Relaxed structures: Li2LaYTe4

In Li2LaYTe4, every Y atom was replaced by Al, Sc, In or Lu. Each began in the structure of Li2LaYTe4, and the atoms and the lattice relaxed within its symmetry.

Li2LaYTe4 (P2/m), relaxed in AM05 (SIESTA):
{"group": "P2/m", "cell": {"a": 7.392, "b": 4.402, "c": 7.628, "beta": 110.07}, "sites": [["La", "1e", 0.5, 0.5, 0], ["Li", "1a", 0, 0, 0], ["Li", "1f", 0, 0.5, 0.5], ["Te", "2m", 0.2358, 0, 0.7339], ["Te", "2n", 0.2419, 0.5, 0.2583], ["Y", "1g", 0.5, 0, 0.5]]}

Li2LaAlTe4 (P2/m), unstable to distortion according to a learned potential, relaxed in PBEsol (our DFT code):
{"group": "P2/m", "cell": {"a": 7.267, "b": 4.207, "c": 7.478, "beta": 108.37}, "sites": [["Al", "1g", 0.5, 0, 0.5], ["La", "1e", 0.5, 0.5, 0], ["Li", "1a", 0, 0, 0], ["Li", "1f", 0, 0.5, 0.5], ["Te", "2m", 0.2317, 0, 0.7308], ["Te", "2n", 0.2655, 0.5, 0.2926]]}

Li2LaAlTe4 (P2/m), unstable to distortion according to a learned potential, relaxed in AM05 (SIESTA):
{"group": "P2/m", "cell": {"a": 7.308, "b": 4.236, "c": 7.511, "beta": 108.68}, "sites": [["Al", "1g", 0.5, 0, 0.5], ["La", "1e", 0.5, 0.5, 0], ["Li", "1a", 0, 0, 0], ["Li", "1f", 0, 0.5, 0.5], ["Te", "2m", 0.2362, 0, 0.727], ["Te", "2n", 0.2655, 0.5, 0.2914]]}

Li2LaScTe4 (P2/m), relaxed in PBEsol (our DFT code):
{"group": "P2/m", "cell": {"a": 7.321, "b": 4.298, "c": 7.473, "beta": 109.66}, "sites": [["La", "1e", 0.5, 0.5, 0], ["Li", "1a", 0, 0, 0], ["Li", "1f", 0, 0.5, 0.5], ["Sc", "1g", 0.5, 0, 0.5], ["Te", "2m", 0.2385, 0, 0.7245], ["Te", "2n", 0.2505, 0.5, 0.2703]]}

Li2LaScTe4 (P2/m), relaxed in AM05 (SIESTA):
{"group": "P2/m", "cell": {"a": 7.352, "b": 4.321, "c": 7.492, "beta": 109.75}, "sites": [["La", "1e", 0.5, 0.5, 0], ["Li", "1a", 0, 0, 0], ["Li", "1f", 0, 0.5, 0.5], ["Sc", "1g", 0.5, 0, 0.5], ["Te", "2m", 0.2387, 0, 0.7243], ["Te", "2n", 0.2512, 0.5, 0.2707]]}

Li2LaInTe4 (P2/m), unstable to distortion according to a learned potential, relaxed in PBEsol (our DFT code):
{"group": "P2/m", "cell": {"a": 7.347, "b": 4.33, "c": 7.529, "beta": 109.28}, "sites": [["In", "1g", 0.5, 0, 0.5], ["La", "1e", 0.5, 0.5, 0], ["Li", "1a", 0, 0, 0], ["Li", "1f", 0, 0.5, 0.5], ["Te", "2m", 0.2238, 0, 0.7434], ["Te", "2n", 0.2494, 0.5, 0.2764]]}

Li2LaInTe4 (P2/m), unstable to distortion according to a learned potential, relaxed in AM05 (SIESTA):
{"group": "P2/m", "cell": {"a": 7.356, "b": 4.358, "c": 7.592, "beta": 109.69}, "sites": [["In", "1g", 0.5, 0, 0.5], ["La", "1e", 0.5, 0.5, 0], ["Li", "1a", 0, 0, 0], ["Li", "1f", 0, 0.5, 0.5], ["Te", "2m", 0.2252, 0, 0.7411], ["Te", "2n", 0.2477, 0.5, 0.2733]]}

Li2LaLuTe4 (P2/m), relaxed in PBEsol (our DFT code):
{"group": "P2/m", "cell": {"a": 7.368, "b": 4.351, "c": 7.546, "beta": 109.82}, "sites": [["La", "1e", 0.5, 0.5, 0], ["Li", "1a", 0, 0, 0], ["Li", "1f", 0, 0.5, 0.5], ["Lu", "1g", 0.5, 0, 0.5], ["Te", "2m", 0.2367, 0, 0.7308], ["Te", "2n", 0.2444, 0.5, 0.2624]]}

Li2LaLuTe4 (P2/m), relaxed in AM05 (SIESTA):
{"group": "P2/m", "cell": {"a": 7.385, "b": 4.367, "c": 7.578, "beta": 109.91}, "sites": [["La", "1e", 0.5, 0.5, 0], ["Li", "1a", 0, 0, 0], ["Li", "1f", 0, 0.5, 0.5], ["Lu", "1g", 0.5, 0, 0.5], ["Te", "2m", 0.237, 0, 0.73], ["Te", "2n", 0.2452, 0.5, 0.2632]]}

Li2LaScTe4 (P2/m), held on the lattice of Li2LaYTe4, relaxed in r2SCAN (our DFT code):
{"group": "P2/m", "cell": {"a": 7.549, "b": 4.456, "c": 7.726, "beta": 109.88}, "sites": [["La", "1e", 0.5, 0.5, 0], ["Li", "1a", 0, 0, 0], ["Li", "1f", 0, 0.5, 0.5], ["Sc", "1g", 0.5, 0, 0.5], ["Te", "2m", 0.2483, 0, 0.7275], ["Te", "2n", 0.2588, 0.5, 0.2725]]}

Li2LaScTe4 (P2/m), held on the lattice of Li2LaYTe4, relaxed in PBEsol (our DFT code):
{"group": "P2/m", "cell": {"a": 7.383, "b": 4.385, "c": 7.598, "beta": 110.0}, "sites": [["La", "1e", 0.5, 0.5, 0], ["Li", "1a", 0, 0, 0], ["Li", "1f", 0, 0.5, 0.5], ["Sc", "1g", 0.5, 0, 0.5], ["Te", "2m", 0.2438, 0, 0.7256], ["Te", "2n", 0.2548, 0.5, 0.2716]]}

Li2LaScTe4 (P2/m), held on the lattice of Li2LaYTe4, relaxed in AM05 (SIESTA):
{"group": "P2/m", "cell": {"a": 7.393, "b": 4.402, "c": 7.628, "beta": 110.07}, "sites": [["La", "1e", 0.5, 0.5, 0], ["Li", "1a", 0, 0, 0], ["Li", "1f", 0, 0.5, 0.5], ["Sc", "1g", 0.5, 0, 0.5], ["Te", "2m", 0.2435, 0, 0.7255], ["Te", "2n", 0.255, 0.5, 0.2719]]}
